Trigonal Sc2YAlN4 from first principles

Sc2YAlN4 was derived from Sc2GaAlN4 (P3m1; itself made from AlN by substitution) by replacing Ga by Y.

How was it computed?
The geometry is from HSE06 (our DFT code, 420 eV cutoff) under symmetry constraints. Values from r2SCAN (our DFT code) and LDA+SOC (our DFT code) follow a separate relaxation.

Computing times, on virtual CPUs of a shared AMD EPYC server
Method | k-points | One run
HSE06 (our DFT code) | 9×9×3 | 71 s on 2 CPUs
r2SCAN (our DFT code) | 9×9×3 | 30 s on 1 CPU
LDA+SOC (our DFT code) | 9×9×3 | 47 s on 1 CPU
r2SCAN (GPAW) | 9×9×3 | not given
TASK (VASP) | 9×9×3 | not given
DD-PBE0 (VASP) | 5×5×2 | not given
One run is the wall time to compute the 8-atom cell from scratch, at fixed geometry with those k-points, plus any analysis of its bands, orbitals and charges, which differs between methods. One run of DD-PBE0 (VASP) leaves out the run for its permittivity.

Where are the atoms?
{"space_group": "P3m1 (No. 156)", "abc_angstrom": [3.63, 3.63, 9.693], "angles": [90, 90, 120], "sites": [["N", "1b", 0.3333, 0.6667, 0.481], ["N", "1a", 0, 0, 0.1861], ["N", "1b", 0.3333, 0.6667, 0.9441], ["N", "1a", 0, 0, 0.7055], ["Al", "1a", 0, 0, 0.5119], ["Sc", "1b", 0.3333, 0.6667, 0.7269], ["Sc", "1a", 0, 0, 0.969], ["Y", "1b", 0.3333, 0.6667, 0.2354]]}

What does the calculation predict?
Band gap (eV): HSE06 gives 2.83, r2SCAN gives 2.24, LDA+SOC gives 1.79
Formation energy (eV/atom): HSE06 gives −1.598, r2SCAN gives −1.710, LDA+SOC gives −1.786
Volume per atom (Å³): HSE06 gives 13.82, r2SCAN gives 13.93, LDA+SOC gives 13.28
Bulk modulus (GPa): LDA+SOC gives 153
Harmonic-mean electron mass (m_e): r2SCAN gives 0.371, LDA+SOC gives 0.372
Harmonic-mean hole mass (m_e): r2SCAN gives 0.71, LDA+SOC gives 0.54

In HSE06 the gap is direct. RPA@r2SCAN in the program VASP has no result, as it didn't converge within the allowed steps.

What is known of its stability?
At 0 K, HSE06 finds no imaginary vibration at the zone centre.